Co4Nb4Ge7 (I4/mmm)

The starting structure is that of Nb4Ni4Si7 (I4/mmm), with Ni replaced by Co, and Si replaced by Ge.

VASP relaxed the atoms and the lattice in PBE, with PBE PAW potentials (Co, Ge_d, Nb_pv), a 520 eV cutoff, Gaussian smearing of 0.1 eV and 5×5×5 k-points along the computed cell's own vectors. The spins are collinear and spin–orbit coupling is left out, so no moment has an orbital part. An atom's moment is the part within a sphere round it, so the atoms' moments needn't add up to the cell's.

Computing times, on virtual CPUs of a shared Intel Xeon server
Method | k-points | Work | Runs | Total CPU time
PBE (VASP) | 5×5×5 | 1 cell of 30 atoms, relaxed | 4 | 13 h
A total includes any relaxation, mostly from another method's geometry, and further runs for band edges, spin states, other properties or references, whose cells and meshes can differ.

The PBE formation energy is against the pure elements, each relaxed by the same method, and has no fitted corrections. In a test on known compounds, such values lay typically 0.05 eV per atom from measured enthalpies, and over 0.18 in one case of ten. It doesn't show whether the crystal is stable against other compounds.

The crystal is tetragonal, I4/mmm (No. 139), with a = 12.962 Å, c = 5.142 Å. These and the sites are of the conventional cell, and the computed one has 30 atoms.

Element | Site | Position | Spin moment in PBE (μB)
Co | 16k | 0.1493, 0.3507, 1/4 | 0.00
Ge | 8j | 0.0969, 1/2, 0 | 0.00
Ge | 4e | 0, 0, 0.2484 | 0.00
Ge | 8h | 0.2938, 0.2938, 0 | 0.00
Ge | 8i | 0, 0.2889, 0 | 0.00
Nb | 8h | 0.1344, 0.1344, 0 | 0.00
Nb | 8j | 0, 0.1893, 1/2 | 0.00

Net spin moment of the 30-atom cell: PBE gives 0.00 μB
Formation energy: PBE gives −0.377 eV/atom
Volume: PBE gives 14.40 Å³ per atom

In PBE the state given has no atom with a moment of 0.1 μB or more, and no gap or one of under 0.1 eV. Its spins started with sizes of 2.5 μB on Co. The crystal was first relaxed from a start with parallel spins, and two other patterns of signs were then tried at that geometry. Both ended with much the same moments as the first. An order that wasn't tried may lie lower. The relaxation kept the symmetry of the atoms and their starting spins. Any distortions of under 0.02 Å were then averaged out.